Relaxed structures: Hf3Se2Te4

One point defect at a time was put into Hf3Se2Te4: Se vacancy (site 1 of 2); Te-on-Se antisite (site 2 of 2); Hf vacancy (site 2 of 3). The perfect cell has 36 atoms. Its lattice was held, and the atoms relaxed.

Hf3Se2Te4 (P3m1), relaxed in r2SCAN+D3(BJ) (VASP):
{"group": "P3m1", "cell": {"a": 3.892, "c": 19.775}, "sites": [["Hf", "1b", "1/3", "2/3", 0.3222], ["Hf", "1b", "1/3", "2/3", 0.6704], ["Hf", "1b", "1/3", "2/3", 0.995], ["Se", "1c", "2/3", "1/3", 0.2493], ["Se", "1c", "2/3", "1/3", 0.922], ["Te", "1a", 0, 0, 0.0865], ["Te", "1a", 0, 0, 0.4137], ["Te", "1a", 0, 0, 0.7602], ["Te", "1c", "2/3", "1/3", 0.5807]]}

Hf3Se2Te4 (P3m1), relaxed in rev-vdW-DF2 (Quantum ESPRESSO):
{"group": "P3m1", "cell": {"a": 3.855, "c": 19.773}, "sites": [["Hf", "1b", "1/3", "2/3", 0.3224], ["Hf", "1b", "1/3", "2/3", 0.6701], ["Hf", "1b", "1/3", "2/3", 0.9951], ["Se", "1c", "2/3", "1/3", 0.2475], ["Se", "1c", "2/3", "1/3", 0.9202], ["Te", "1a", 0, 0, 0.0886], ["Te", "1a", 0, 0, 0.4159], ["Te", "1a", 0, 0, 0.7619], ["Te", "1c", "2/3", "1/3", 0.5784]]}

A neutral Se vacancy (site 1 of 2) in Hf3Se2Te4 (P3m1), 36-atom cell, relaxed in r2SCAN+D3(BJ) (VASP):
{"group": "P3m1", "cell": {"a": 7.784, "c": 19.775}, "sites": [["Hf", "1b", "1/3", "2/3", 0.0039], ["Hf", "1b", "1/3", "2/3", 0.3281], ["Hf", "1b", "1/3", "2/3", 0.6786], ["Hf", "3d", 0.3332, 0.1666, 0.6784], ["Hf", "3d", 0.3334, 0.1667, 0.3294], ["Hf", "3d", 0.3357, 0.1679, 0.0037], ["Se", "1a", 0, 0, 0.7515], ["Se", "3d", 0.5001, 0.0001, 0.7517], ["Se", "3d", 0.5008, 0.0016, 0.0778], ["Te", "1a", 0, 0, 0.4191], ["Te", "1c", "2/3", "1/3", 0.2396], ["Te", "1c", "2/3", "1/3", 0.5869], ["Te", "1c", "2/3", "1/3", 0.9129], ["Te", "3d", 0.0011, 0.5006, 0.4186], ["Te", "3d", 0.1657, 0.3315, 0.9142], ["Te", "3d", 0.1657, 0.3315, 0.2389], ["Te", "3d", 0.1668, 0.3335, 0.587]]}

A neutral Se vacancy (site 1 of 2) in Hf3Se2Te4 (P3m1), 36-atom cell, relaxed in rev-vdW-DF2 (Quantum ESPRESSO):
{"group": "P3m1", "cell": {"a": 7.71, "c": 19.773}, "sites": [["Hf", "1b", "1/3", "2/3", 0.004], ["Hf", "1b", "1/3", "2/3", 0.3282], ["Hf", "1b", "1/3", "2/3", 0.6788], ["Hf", "3d", 0.3332, 0.1666, 0.6786], ["Hf", "3d", 0.3335, 0.1667, 0.3295], ["Hf", "3d", 0.3381, 0.169, 0.0031], ["Se", "1a", 0, 0, 0.7536], ["Se", "3d", 0.5001, 0.0002, 0.754], ["Se", "3d", 0.5009, 0.0018, 0.0794], ["Te", "1a", 0, 0, 0.4212], ["Te", "1c", "2/3", "1/3", 0.2377], ["Te", "1c", "2/3", "1/3", 0.5852], ["Te", "1c", "2/3", "1/3", 0.911], ["Te", "3d", 0.0011, 0.5005, 0.4208], ["Te", "3d", 0.1655, 0.331, 0.9122], ["Te", "3d", 0.1656, 0.3313, 0.2371], ["Te", "3d", 0.1668, 0.3337, 0.5853]]}

A neutral Te-on-Se antisite (site 2 of 2) in Hf3Se2Te4 (P3m1), 36-atom cell, relaxed in r2SCAN+D3(BJ) (VASP):
{"group": "P3m1", "cell": {"a": 7.784, "c": 19.775}, "sites": [["Hf", "1b", "1/3", "2/3", 0.0083], ["Hf", "1b", "1/3", "2/3", 0.3293], ["Hf", "1b", "1/3", "2/3", 0.6753], ["Hf", "3d", 0.3332, 0.1666, 0.0064], ["Hf", "3d", 0.3333, 0.1666, 0.3294], ["Hf", "3d", 0.3391, 0.1695, 0.6744], ["Se", "1a", 0, 0, 0.0792], ["Se", "3d", 0.0005, 0.5003, 0.7482], ["Se", "3d", 0.5007, 0.0015, 0.0799], ["Te", "1a", 0, 0, 0.4189], ["Te", "1a", 0, 0, 0.762], ["Te", "1c", "2/3", "1/3", 0.2398], ["Te", "1c", "2/3", "1/3", 0.5821], ["Te", "1c", "2/3", "1/3", 0.9146], ["Te", "3d", 0.0001, 0.5001, 0.419], ["Te", "3d", 0.1661, 0.3322, 0.5841], ["Te", "3d", 0.1666, 0.3333, 0.2397], ["Te", "3d", 0.1679, 0.3358, 0.9157]]}

A neutral Te-on-Se antisite (site 2 of 2) in Hf3Se2Te4 (P3m1), 36-atom cell, relaxed in rev-vdW-DF2 (Quantum ESPRESSO):
{"group": "P3m1", "cell": {"a": 7.71, "c": 19.773}, "sites": [["Hf", "1b", "1/3", "2/3", 0.0083], ["Hf", "1b", "1/3", "2/3", 0.3295], ["Hf", "1b", "1/3", "2/3", 0.6754], ["Hf", "3d", 0.3332, 0.1666, 0.0059], ["Hf", "3d", 0.3332, 0.1666, 0.3296], ["Hf", "3d", 0.3391, 0.1695, 0.6746], ["Se", "1a", 0, 0, 0.0808], ["Se", "3d", 0.0006, 0.5003, 0.7504], ["Se", "3d", 0.5009, 0.0018, 0.0816], ["Te", "1a", 0, 0, 0.4212], ["Te", "1a", 0, 0, 0.7637], ["Te", "1c", "2/3", "1/3", 0.2379], ["Te", "1c", "2/3", "1/3", 0.5803], ["Te", "1c", "2/3", "1/3", 0.9123], ["Te", "3d", 0.0002, 0.5001, 0.4212], ["Te", "3d", 0.1661, 0.3323, 0.5823], ["Te", "3d", 0.1666, 0.3333, 0.2378], ["Te", "3d", 0.1681, 0.3361, 0.9134]]}

A neutral Hf vacancy (site 2 of 3) in Hf3Se2Te4 (P3m1), 36-atom cell, relaxed in r2SCAN+D3(BJ) (VASP):
{"group": "P3m1", "cell": {"a": 7.784, "c": 19.775}, "sites": [["Hf", "1a", 0, 0, 0.0049], ["Hf", "1a", 0, 0, 0.6773], ["Hf", "3d", 0.0001, 0.5, 0.0046], ["Hf", "3d", 0.0002, 0.5001, 0.6771], ["Hf", "3d", 0.0023, 0.5012, 0.3329], ["Se", "1c", "2/3", "1/3", 0.0769], ["Se", "1c", "2/3", "1/3", 0.75], ["Se", "3d", 0.1668, 0.3336, 0.0774], ["Se", "3d", 0.1668, 0.3336, 0.7502], ["Te", "1b", "1/3", "2/3", 0.241], ["Te", "1b", "1/3", "2/3", 0.5847], ["Te", "1b", "1/3", "2/3", 0.9127], ["Te", "1c", "2/3", "1/3", 0.4223], ["Te", "3d", 0.1619, 0.3238, 0.4179], ["Te", "3d", 0.333, 0.1665, 0.9128], ["Te", "3d", 0.3331, 0.1665, 0.5856], ["Te", "3d", 0.3477, 0.1738, 0.2416]]}

A neutral Hf vacancy (site 2 of 3) in Hf3Se2Te4 (P3m1), 36-atom cell, relaxed in rev-vdW-DF2 (Quantum ESPRESSO):
{"group": "P3m1", "cell": {"a": 7.71, "c": 19.773}, "sites": [["Hf", "1a", 0, 0, 0.005], ["Hf", "1a", 0, 0, 0.6763], ["Hf", "3d", 0.0006, 0.5003, 0.6761], ["Hf", "3d", 0.0015, 0.5008, 0.3329], ["Hf", "3d", 0.5001, 0.0002, 0.005], ["Se", "1c", "2/3", "1/3", 0.0795], ["Se", "1c", "2/3", "1/3", 0.7509], ["Se", "3d", 0.1667, 0.3333, 0.0796], ["Se", "3d", 0.1667, 0.3334, 0.7512], ["Te", "1b", "1/3", "2/3", 0.2398], ["Te", "1b", "1/3", "2/3", 0.5816], ["Te", "1b", "1/3", "2/3", 0.9112], ["Te", "1c", "2/3", "1/3", 0.4243], ["Te", "3d", 0.1612, 0.3224, 0.4201], ["Te", "3d", 0.3332, 0.1666, 0.5829], ["Te", "3d", 0.3332, 0.1666, 0.9112], ["Te", "3d", 0.3374, 0.1687, 0.2415]]}
